Crystal record: NaLi2AuI4 (I-42m)

This crystal was derived from NaLi2AgI4 (I-42m) by replacing Ag by Au.

Method
The geometry is from r2SCAN (our DFT code, 500 eV cutoff) under symmetry constraints. Single-point runs followed with the hybrid HSE06 (our DFT code). Values from PBEsol (our DFT code) follow a separate relaxation.

Computing times, on virtual CPUs of a shared Intel Xeon server
Method | k-points | One run
r2SCAN (our DFT code) | 6×6×6 | 3.6 min on 1 CPU
PBEsol (our DFT code) | 6×6×6 | 1.8 min on 1 CPU
r2SCAN+SOC (our DFT code) | 6×6×6 | 4.5 min on 4 CPUs
mBEEF (VASP) | 6×6×6 | not given
DD-RSH-CAM (VASP) | 3×3×3 | not given
HSE06 (our DFT code) | 3×3×3 | 49 s on 2 CPUs
One run is the wall time to compute the 8-atom cell from scratch, at fixed geometry with those k-points, plus any analysis of its bands, orbitals and charges, which differs between methods. One run of DD-RSH-CAM (VASP) leaves out the run for its permittivity.

Spin-orbit coupling is left out of the properties listed below, though the crystal holds I. The formation energy's elemental references include the I2 molecule.

Structure
The crystal is tetragonal (I-42m). Its primitive cell in fractional coordinates:
a, b, c = 8.034, 8.034, 8.034 Å; α, β, γ = 131.4°, 131.4°, 71.17°
Li 0.25 0.75 0.5
Li 0.75 0.25 0.5
Na 0 0 0
Au 0.5 0.5 0
I 0.13 0.6006 0
I 0.3994 0.3994 0.5295
I 0.6006 0.13 0
I 0.87 0.87 0.4705

Na has 4 I at 3.04 Å; Li has 4 I at 2.78 Å; Au has 4 I at 2.82 Å.

Properties
Property | r2SCAN | HSE06 | PBEsol
Band gap (eV) | 2.83 | 3.48 | 2.37
Formation energy (eV/atom) | −1.126 | n/a | −1.012
Volume per atom (Å³) | 35.70 | n/a | 34.55
Bulk modulus (GPa) | n/a | n/a | 18
Harmonic-mean electron mass (m_e) | 0.383 | n/a | 0.322
Harmonic-mean hole mass (m_e) | n/a | n/a | 1.02

In r2SCAN the gap is direct; the valence edge is mainly I p and Au d. The hybrid DD-RSH-CAM in the program VASP disagrees on the band gap, giving 4.76 eV.

Stability
At 0 K, r2SCAN finds a vibration that is very soft or unstable, though local-orbital WC in the program SIESTA finds no imaginary vibration at the zone centre.